Crystal record: RbAgZnS2 (Cmme)

The starting structure is a calculated one, made by putting other elements into a structure from the Materials Project or the Crystallography Open Database and relaxing it with the learned potential PET-OMat.

Structure relaxed by HSE06 in the program VASP. Relaxed separately: r2SCAN (VASP) and the machine-learned potential PET-MAD-S 1.6.

Computing times, on virtual CPUs of a shared Intel Xeon server
Method | k-points | One run
HSE06 (VASP) | 3×3×3 | 4.8 min on 12 CPUs
r2SCAN (VASP) | 5×5×4 | 3.7 min on 6 CPUs
rSCAN (VASP) | 5×5×4 | 12 min on 2 CPUs
r2SCANh (VASP) | 3×3×2 | 2.5 min on 16 CPUs
PET-MAD-S 1.6 | n/a | under 1 s on 1 CPU
One run is the wall time to compute the 10-atom cell from scratch, at fixed geometry with those k-points, plus any analysis of its bands, orbitals and charges, which differs between methods. Semilocal runs correct the energies, forces and stresses of HSE06 (VASP) for a coarse k-mesh, and a single run's time leaves them out.

The formation energy's elemental references include the S8 molecule. The HSE06 k-mesh is coarse, which can put its gap about 0.05 eV off.

The crystal is orthorhombic (Cmme). Its primitive cell in fractional coordinates:
a, b, c = 7.437, 7.437, 6.399 Å; α, β, γ = 90°, 90°, 132.46°
S 0.3993 0.6007 0.6963
S 0.6007 0.3993 0.3037
S 0.1007 0.8993 0.6963
S 0.8993 0.1007 0.3037
Zn 0.75 0.75 0.5
Zn 0.25 0.25 0.5
Rb 0.25 0.75 0.2644
Rb 0.75 0.25 0.7356
Ag 0.5 0.5 0
Ag 0 0 0

At 0 K, PET-MAD-S 1.6 finds no imaginary vibration in a supercell of 80 atoms.

Property | Method and value
Band gap (eV) | HSE06 gives 2.91, r2SCAN gives 2.33
Formation energy (eV/atom) | HSE06 gives −0.841, r2SCAN gives −0.899, PET-MAD-S 1.6 gives −0.924
Volume per atom (Å³) | HSE06 gives 26.11, r2SCAN gives 25.22, PET-MAD-S 1.6 gives 25.39
Bulk modulus (GPa) | PET-MAD-S 1.6 gives 23
Harmonic-mean electron mass (m_e) | r2SCAN gives 0.370
Harmonic-mean hole mass (m_e) | r2SCAN gives 0.67

In HSE06 the gap is direct; the valence edge is mainly Ag d and S p. HLE16 in the program VASP disagrees on the harmonic-mean electron mass, giving 0.478 m_e.